Crystal record: Hf4NbWSe6Te6 (P1)

Hf4NbWSe6Te6 was built from Hf2TaSe3Te3 (Cm; itself made from HfSe2 by substitution) by replacing 50% of the Ta by Nb in an ordered pattern, then replacing Ta by W.

How was it computed?
The DFT code relaxed the cell in rVV10, with the DFT code's soft PAW datasets, plane waves to 420 eV, Gaussian smearing of 0.1 eV. That geometry also served for the hybrid HSE06. A copy was also relaxed with r2SCAN+rVV10.

Computing times, on virtual CPUs of a shared AMD EPYC server
Method | k-points | One run
rVV10 | 5×5×4 | 2.7 min on 4 CPUs
r2SCAN+rVV10 | 5×5×4 | 2 min on 4 CPUs
HSE06 | 5×5×4 | 3.5 min on 16 CPUs
PBEsol+DMFT (w2dynamics) | 6×6×4 | not given
One run is the wall time to compute the 18-atom cell from scratch, at fixed geometry with those k-points, plus any analysis of its bands, orbitals and charges, which differs between methods. DMFT's k-points and times are for primitive cells, which can have fewer atoms, and one run covers its bands and all the iterations of its loop.

HSE06 tends to make a metal's bands too wide and its moments too large, so a GGA is often nearer to measurement. The density of states is a broadened average over interpolated bands, and can be 20% or more from the value at the Fermi level itself. The geometry comes from the rVV10 functional, which tends to make lattice constants too large, by up to about 3%.

Where are the atoms?
The crystal is triclinic, P1 (No. 1), with a = 7.561 Å, b = 7.573 Å, c = 10.020 Å, α = 101.1°, β = 110.5°, γ = 104.5°. Its sites are Se (0.242, 0.859, 0.1928), (0.239, 0.356, 0.1907), (0.776, 0.321, 0.4963), (0.736, 0.800, 0.4700), (0.248, 0.191, 0.5232), (0.249, 0.695, 0.5255); Te (0.251, 0.531, 0.8408), (0.296, 0.039, 0.8717), (0.722, 0.960, 0.1381), (0.724, 0.467, 0.1402), (0.738, 0.632, 0.7868), (0.731, 0.132, 0.7938); Hf (0.008, 0.005, 0.0093), (0.016, 0.502, 0.0047), (0.999, 0.339, 0.3547), (0.007, 0.833, 0.3449); Nb (0.008, 0.120, 0.6574); W (0.010, 0.719, 0.6590).

What does the calculation predict?
Property | rVV10 | HSE06 | r2SCAN+rVV10
Formation energy (eV/atom) | −0.741 | n/a | −0.940
Volume per atom (Å³) | 27.48 | n/a | 26.86
Density of states within 0.4 eV of E_F (states/eV per atom) | 0.41 | 0.25 | 0.33

It has no band gap in rVV10. It has none in HSE06 either. Dynamical mean-field theory (PBEsol+DMFT in w2dynamics; U = 3 eV and J = 0.48 eV on Nb d; a static U of 3 eV on Se p and 2 eV on Te p) describes the paramagnet at 600 K. Such results depend on U and J, and some true Mott insulators stay metals. The paramagnet is a Fermi liquid. It has a mass enhancement of 1.0 and no large unscreened d moment.